Relaxed structures: MoN

In MoN, one Mo atom in 18 was replaced by Sc, Ge or Re. All runs used one cell of 36 atoms, in which the atoms and the lattice relaxed.

Sc substituting for Mo in MoN (P3m1), 1 in 18, relaxed in r2SCAN:
{"group": "R3m", "cell": {"a": 8.609, "c": 17.013}, "sites": [["Mo", "3a", 0, 0, 0.167], ["Mo", "3a", 0, 0, 0.3335], ["Mo", "3a", 0, 0, 0.5001], ["Mo", "3a", 0, 0, 0.8321], ["Mo", "3a", 0, 0, 0.9996], ["Mo", "18c", 0, 0.333, 0.8334], ["Mo", "18c", 0.0003, 0.3365, 0.6668], ["N", "9b", 0.1085, 0.5543, 0.4174], ["N", "9b", 0.1089, 0.5544, 0.2477], ["N", "9b", 0.1106, 0.2212, 0.9158], ["N", "9b", 0.1107, 0.5553, 0.9179], ["N", "9b", 0.1107, 0.5554, 0.0823], ["N", "9b", 0.1107, 0.2215, 0.0857], ["Sc", "3a", 0, 0, 0.6661]]}

Sc substituting for Mo in MoN (P3m1), 1 in 18, relaxed in PBEsol:
{"group": "R3m", "cell": {"a": 8.557, "c": 16.914}, "sites": [["Mo", "3a", 0, 0, 0.1655], ["Mo", "3a", 0, 0, 0.333], ["Mo", "3a", 0, 0, 0.5004], ["Mo", "3a", 0, 0, 0.6669], ["Mo", "3a", 0, 0, 0.8336], ["Mo", "18c", 0.0001, 0.3331, 0.1667], ["Mo", "18c", 0.0006, 0.3364, 0], ["N", "9b", 0.1084, 0.5542, 0.7506], ["N", "9b", 0.1088, 0.5544, 0.5814], ["N", "9b", 0.1106, 0.5553, 0.2512], ["N", "9b", 0.1106, 0.5553, 0.4159], ["N", "9b", 0.1106, 0.2213, 0.2491], ["N", "9b", 0.1107, 0.2215, 0.4188], ["Sc", "3a", 0, 0, 0.9995]]}

Sc substituting for Mo in MoN (P3m1), 1 in 18, relaxed in r2SCAN+SOC:
{"group": "R3m", "cell": {"a": 8.61, "c": 17.013}, "sites": [["Mo", "3a", 0, 0, 0.1654], ["Mo", "3a", 0, 0, 0.3329], ["Mo", "3a", 0, 0, 0.5004], ["Mo", "3a", 0, 0, 0.6668], ["Mo", "3a", 0, 0, 0.8335], ["Mo", "18c", 0, 0.333, 0.1667], ["Mo", "18c", 0.0004, 0.3365, 0.0001], ["N", "9b", 0.1086, 0.5543, 0.7507], ["N", "9b", 0.1089, 0.5545, 0.5811], ["N", "9b", 0.1106, 0.2212, 0.2491], ["N", "9b", 0.1106, 0.5553, 0.2512], ["N", "9b", 0.1107, 0.2215, 0.419], ["N", "9b", 0.1107, 0.5554, 0.4156], ["Sc", "3a", 0, 0, 0.9994]]}

Sc substituting for Mo in MoN (P3m1), 1 in 18, relaxed in HSE06:
{"group": "R3m", "cell": {"a": 8.547, "c": 16.885}, "sites": [["Mo", "3a", 0, 0, 0.1667], ["Mo", "3a", 0, 0, 0.3333], ["Mo", "3a", 0, 0, 0.5002], ["Mo", "3a", 0, 0, 0.8317], ["Mo", "3a", 0, 0, 0.9991], ["Mo", "18c", 0.0001, 0.3331, 0.8336], ["Mo", "18c", 0.0003, 0.3367, 0.6669], ["N", "9b", 0.1082, 0.5541, 0.4172], ["N", "9b", 0.1088, 0.5544, 0.2474], ["N", "9b", 0.1104, 0.2208, 0.9158], ["N", "9b", 0.1105, 0.5553, 0.9182], ["N", "9b", 0.1107, 0.2214, 0.0861], ["N", "9b", 0.1109, 0.5554, 0.082], ["Sc", "3a", 0, 0, 0.6659]]}

Sc substituting for Mo in MoN (P3m1), 1 in 18, relaxed in HISS:
{"group": "R3m", "cell": {"a": 8.519, "c": 16.827}, "sites": [["Mo", "3a", 0, 0, 0.165], ["Mo", "3a", 0, 0, 0.3325], ["Mo", "3a", 0, 0, 0.5001], ["Mo", "3a", 0, 0, 0.6668], ["Mo", "3a", 0, 0, 0.8335], ["Mo", "18c", 0.0001, 0.333, 0.1668], ["Mo", "18c", 0.001, 0.3376, 0.0001], ["N", "9b", 0.1083, 0.5542, 0.7506], ["N", "9b", 0.1088, 0.5544, 0.581], ["N", "9b", 0.1103, 0.2205, 0.2489], ["N", "9b", 0.1105, 0.5553, 0.2516], ["N", "9b", 0.1106, 0.2212, 0.4198], ["N", "9b", 0.1106, 0.5553, 0.4154], ["Sc", "3a", 0, 0, 0.9992]]}

Ge substituting for Mo in MoN (P3m1), 1 in 18, relaxed in r2SCAN:
{"group": "R3m", "cell": {"a": 8.603, "c": 17.161}, "sites": [["Ge", "3a", 0, 0, 0.6645], ["Mo", "3a", 0, 0, 0.1665], ["Mo", "3a", 0, 0, 0.3323], ["Mo", "3a", 0, 0, 0.498], ["Mo", "3a", 0, 0, 0.8333], ["Mo", "3a", 0, 0, 0.9997], ["Mo", "18c", 0.0017, 0.3342, 0.8337], ["Mo", "18c", 0.0045, 0.3357, 0.0004], ["N", "9b", 0.1056, 0.5528, 0.4239], ["N", "9b", 0.1066, 0.5533, 0.2412], ["N", "9b", 0.1107, 0.2214, 0.4128], ["N", "9b", 0.1107, 0.2215, 0.0858], ["N", "9b", 0.1108, 0.2216, 0.9184], ["N", "9b", 0.1109, 0.2217, 0.2515]]}

Ge substituting for Mo in MoN (P3m1), 1 in 18, relaxed in PBEsol:
{"group": "R3m", "cell": {"a": 8.553, "c": 17.048}, "sites": [["Ge", "3a", 0, 0, 0.665], ["Mo", "3a", 0, 0, 0.1666], ["Mo", "3a", 0, 0, 0.3327], ["Mo", "3a", 0, 0, 0.4983], ["Mo", "3a", 0, 0, 0.8331], ["Mo", "3a", 0, 0, 0.9996], ["Mo", "18c", 0.0015, 0.3342, 0.8336], ["Mo", "18c", 0.004, 0.335, 0.0004], ["N", "9b", 0.1055, 0.5528, 0.4231], ["N", "9b", 0.1064, 0.5532, 0.242], ["N", "9b", 0.1107, 0.2214, 0.0857], ["N", "9b", 0.1108, 0.2217, 0.2516], ["N", "9b", 0.1109, 0.2218, 0.9178], ["N", "9b", 0.1109, 0.2218, 0.4135]]}

Ge substituting for Mo in MoN (P3m1), 1 in 18, relaxed in r2SCAN+SOC:
{"group": "R3m", "cell": {"a": 8.604, "c": 17.162}, "sites": [["Ge", "3a", 0, 0, 0.6644], ["Mo", "3a", 0, 0, 0.1665], ["Mo", "3a", 0, 0, 0.3323], ["Mo", "3a", 0, 0, 0.498], ["Mo", "3a", 0, 0, 0.8333], ["Mo", "3a", 0, 0, 0.9998], ["Mo", "18c", 0.0017, 0.3342, 0.8337], ["Mo", "18c", 0.0044, 0.3356, 0.0005], ["N", "9b", 0.1056, 0.5528, 0.4239], ["N", "9b", 0.1066, 0.5533, 0.2412], ["N", "9b", 0.1107, 0.2214, 0.4129], ["N", "9b", 0.1108, 0.2215, 0.0858], ["N", "9b", 0.1108, 0.2216, 0.9184], ["N", "9b", 0.1109, 0.2217, 0.2515]]}

Ge substituting for Mo in MoN (P3m1), 1 in 18, relaxed in HSE06:
{"group": "R3m", "cell": {"a": 8.544, "c": 17.031}, "sites": [["Ge", "3a", 0, 0, 0.6644], ["Mo", "3a", 0, 0, 0.1662], ["Mo", "3a", 0, 0, 0.332], ["Mo", "3a", 0, 0, 0.4979], ["Mo", "3a", 0, 0, 0.8332], ["Mo", "3a", 0, 0, 0.9996], ["Mo", "18c", 0.0019, 0.3343, 0.8338], ["Mo", "18c", 0.0051, 0.3361, 0.0006], ["N", "9b", 0.1055, 0.5528, 0.4239], ["N", "9b", 0.1065, 0.5532, 0.2409], ["N", "9b", 0.1103, 0.2206, 0.4122], ["N", "9b", 0.1105, 0.2211, 0.9187], ["N", "9b", 0.1107, 0.2213, 0.0862], ["N", "9b", 0.1108, 0.2216, 0.2517]]}

Ge substituting for Mo in MoN (P3m1), 1 in 18, relaxed in HISS:
{"group": "R3m", "cell": {"a": 8.511, "c": 16.973}, "sites": [["Ge", "3a", 0, 0, 0.9976], ["Mo", "3a", 0, 0, 0.1668], ["Mo", "3a", 0, 0, 0.3331], ["Mo", "3a", 0, 0, 0.4994], ["Mo", "3a", 0, 0, 0.6654], ["Mo", "3a", 0, 0, 0.8314], ["Mo", "18c", 0.0019, 0.3344, 0.1671], ["Mo", "18c", 0.0054, 0.3364, 0.3338], ["N", "9b", 0.1055, 0.5528, 0.7572], ["N", "9b", 0.1061, 0.5531, 0.5745], ["N", "9b", 0.1102, 0.2205, 0.7456], ["N", "9b", 0.1104, 0.2208, 0.252], ["N", "9b", 0.1107, 0.2213, 0.4195], ["N", "9b", 0.1107, 0.2213, 0.5849]]}

Re substituting for Mo in MoN (P3m1), 1 in 18, relaxed in r2SCAN:
{"group": "R3m", "cell": {"a": 8.574, "c": 17.102}, "sites": [["Mo", "3a", 0, 0, 0.1642], ["Mo", "3a", 0, 0, 0.3303], ["Mo", "3a", 0, 0, 0.4955], ["Mo", "3a", 0, 0, 0.83], ["Mo", "3a", 0, 0, 0.9974], ["Mo", "18c", 0.0004, 0.3324, 0.6685], ["Mo", "18c", 0.001, 0.3339, 0.8351], ["N", "9b", 0.1097, 0.5548, 0.42], ["N", "9b", 0.1106, 0.5553, 0.5843], ["N", "9b", 0.1106, 0.2212, 0.5826], ["N", "9b", 0.1108, 0.5554, 0.916], ["N", "9b", 0.111, 0.5555, 0.0821], ["N", "9b", 0.1111, 0.2221, 0.0826], ["Re", "3a", 0, 0, 0.6589]]}

Re substituting for Mo in MoN (P3m1), 1 in 18, relaxed in PBEsol:
{"group": "R3m", "cell": {"a": 8.533, "c": 16.949}, "sites": [["Mo", "3a", 0, 0, 0.1663], ["Mo", "3a", 0, 0, 0.3331], ["Mo", "3a", 0, 0, 0.4998], ["Mo", "3a", 0, 0, 0.6663], ["Mo", "3a", 0, 0, 0.8328], ["Mo", "18c", 0.0001, 0.3337, 0.3335], ["Mo", "18c", 0.0002, 0.3334, 0.1668], ["N", "9b", 0.1108, 0.2216, 0.9165], ["N", "9b", 0.111, 0.5555, 0.9171], ["N", "9b", 0.111, 0.222, 0.0844], ["N", "9b", 0.111, 0.2221, 0.4162], ["N", "9b", 0.111, 0.5555, 0.2496], ["N", "9b", 0.1111, 0.2222, 0.7497], ["Re", "3a", 0, 0, 0.999]]}

Re substituting for Mo in MoN (P3m1), 1 in 18, relaxed in r2SCAN+SOC:
{"group": "R3m", "cell": {"a": 8.575, "c": 17.1}, "sites": [["Mo", "3a", 0, 0, 0.1637], ["Mo", "3a", 0, 0, 0.331], ["Mo", "3a", 0, 0, 0.4977], ["Mo", "3a", 0, 0, 0.6639], ["Mo", "3a", 0, 0, 0.8292], ["Mo", "18c", 0.0003, 0.3325, 0.0017], ["Mo", "18c", 0.001, 0.3338, 0.1682], ["N", "9b", 0.1099, 0.5549, 0.7531], ["N", "9b", 0.1106, 0.2213, 0.9159], ["N", "9b", 0.1106, 0.5553, 0.9176], ["N", "9b", 0.1109, 0.5554, 0.2494], ["N", "9b", 0.111, 0.5555, 0.4155], ["N", "9b", 0.1111, 0.2221, 0.416], ["Re", "3a", 0, 0, 0.9928]]}

Re substituting for Mo in MoN (P3m1), 1 in 18, relaxed in HSE06:
{"group": "R3m", "cell": {"a": 8.497, "c": 17.044}, "sites": [["Mo", "3a", 0, 0, 0.1634], ["Mo", "3a", 0, 0, 0.3294], ["Mo", "3a", 0, 0, 0.4939], ["Mo", "3a", 0, 0, 0.8298], ["Mo", "3a", 0, 0, 0.9968], ["Mo", "18c", 0.0012, 0.3311, 0.6691], ["Mo", "18c", 0.002, 0.335, 0.8357], ["N", "9b", 0.1073, 0.5536, 0.4229], ["N", "9b", 0.1103, 0.5552, 0.5848], ["N", "9b", 0.1106, 0.5553, 0.9163], ["N", "9b", 0.1108, 0.2217, 0.5804], ["N", "9b", 0.1109, 0.5555, 0.0809], ["N", "9b", 0.111, 0.222, 0.0825], ["Re", "3a", 0, 0, 0.6547]]}

Re substituting for Mo in MoN (P3m1), 1 in 18, relaxed in HISS:
{"group": "R3m", "cell": {"a": 8.462, "c": 17.047}, "sites": [["Mo", "3a", 0, 0, 0.1656], ["Mo", "3a", 0, 0, 0.331], ["Mo", "3a", 0, 0, 0.4918], ["Mo", "3a", 0, 0, 0.8338], ["Mo", "3a", 0, 0, 0.9993], ["Mo", "18c", 0.0002, 0.3301, 0.1685], ["Mo", "18c", 0.0044, 0.327, 0.6684], ["N", "9b", 0.1069, 0.5534, 0.4269], ["N", "9b", 0.1093, 0.5547, 0.0787], ["N", "9b", 0.1095, 0.219, 0.5764], ["N", "9b", 0.1096, 0.5548, 0.5862], ["N", "9b", 0.1101, 0.555, 0.9165], ["N", "9b", 0.1103, 0.5552, 0.7501], ["Re", "3a", 0, 0, 0.6525]]}
